Relaxed structures: HfZrO4

In HfZrO4, every Zr atom was replaced by Ti or Sn. Each began in the structure of HfZrO4, and the atoms and the lattice relaxed within its symmetry.

HfZrO4 (Pmn21), relaxed in r2SCAN-L (VASP):
{"group": "Pmn2_1", "cell": {"a": 3.325, "b": 5.561, "c": 6.488}, "sites": [["Hf", "2a", 0, 0.5015, 0.1085], ["O", "2a", 0, 0.2741, 0.8408], ["O", "2a", 0, 0.3933, 0.4249], ["O", "2a", 0, 0.772, 0.6612], ["O", "2a", 0, 0.8864, 0.0756], ["Zr", "2a", 0, 0.0033, 0.3891]]}

HfTiO4 (Pmn21), relaxed in r2SCAN (VASP):
{"group": "Pmn2_1", "cell": {"a": 3.278, "b": 5.357, "c": 6.424}, "sites": [["Hf", "2a", 0, 0.5187, 0.1096], ["O", "2a", 0, 0.2881, 0.8308], ["O", "2a", 0, 0.3425, 0.4156], ["O", "2a", 0, 0.7321, 0.6306], ["O", "2a", 0, 0.9238, 0.0937], ["Ti", "2a", 0, 0.9737, 0.4196]]}

HfTiO4 (Pmn21), relaxed in PBEsol (VASP):
{"group": "Pmn2_1", "cell": {"a": 3.262, "b": 5.341, "c": 6.391}, "sites": [["Hf", "2a", 0, 0.5187, 0.111], ["O", "2a", 0, 0.2884, 0.8303], ["O", "2a", 0, 0.3436, 0.4166], ["O", "2a", 0, 0.7348, 0.6317], ["O", "2a", 0, 0.9235, 0.0928], ["Ti", "2a", 0, 0.9749, 0.4176]]}

HfSnO4 (Pmn21), relaxed in r2SCAN (VASP):
{"group": "Pmn2_1", "cell": {"a": 3.355, "b": 5.531, "c": 6.586}, "sites": [["Hf", "2a", 0, 0.5137, 0.1102], ["O", "2a", 0, 0.2916, 0.8328], ["O", "2a", 0, 0.3537, 0.4132], ["O", "2a", 0, 0.7214, 0.6338], ["O", "2a", 0, 0.9119, 0.0959], ["Sn", "2a", 0, 0.9769, 0.4141]]}

HfSnO4 (Pmn21), relaxed in PBEsol (VASP):
{"group": "Pmn2_1", "cell": {"a": 3.344, "b": 5.537, "c": 6.567}, "sites": [["Hf", "2a", 0, 0.5139, 0.1117], ["O", "2a", 0, 0.2948, 0.8315], ["O", "2a", 0, 0.3566, 0.4146], ["O", "2a", 0, 0.7242, 0.6354], ["O", "2a", 0, 0.9098, 0.0945], ["Sn", "2a", 0, 0.9781, 0.4124]]}

HfSnO4 (Pmn21), relaxed in r2SCAN-L (VASP):
{"group": "Pmn2_1", "cell": {"a": 3.36, "b": 5.552, "c": 6.604}, "sites": [["Hf", "2a", 0, 0.5136, 0.1107], ["O", "2a", 0, 0.2927, 0.8324], ["O", "2a", 0, 0.3551, 0.4139], ["O", "2a", 0, 0.7227, 0.6344], ["O", "2a", 0, 0.911, 0.0952], ["Sn", "2a", 0, 0.9776, 0.4135]]}

HfTiO4 (Pmn21), held on the lattice of HfZrO4, relaxed in r2SCAN (VASP):
{"group": "Pmn2_1", "cell": {"a": 3.325, "b": 5.549, "c": 6.471}, "sites": [["Hf", "2a", 0, 0.5235, 0.1071], ["O", "2a", 0, 0.2975, 0.829], ["O", "2a", 0, 0.3348, 0.4155], ["O", "2a", 0, 0.7231, 0.6232], ["O", "2a", 0, 0.9292, 0.0967], ["Ti", "2a", 0, 0.9681, 0.4285]]}

HfTiO4 (Pmn21), held on the lattice of HfZrO4, relaxed in PBEsol (VASP):
{"group": "Pmn2_1", "cell": {"a": 3.299, "b": 5.531, "c": 6.452}, "sites": [["Hf", "2a", 0, 0.5251, 0.1086], ["O", "2a", 0, 0.2978, 0.8283], ["O", "2a", 0, 0.334, 0.4157], ["O", "2a", 0, 0.7232, 0.6232], ["O", "2a", 0, 0.9299, 0.097], ["Ti", "2a", 0, 0.9676, 0.4272]]}
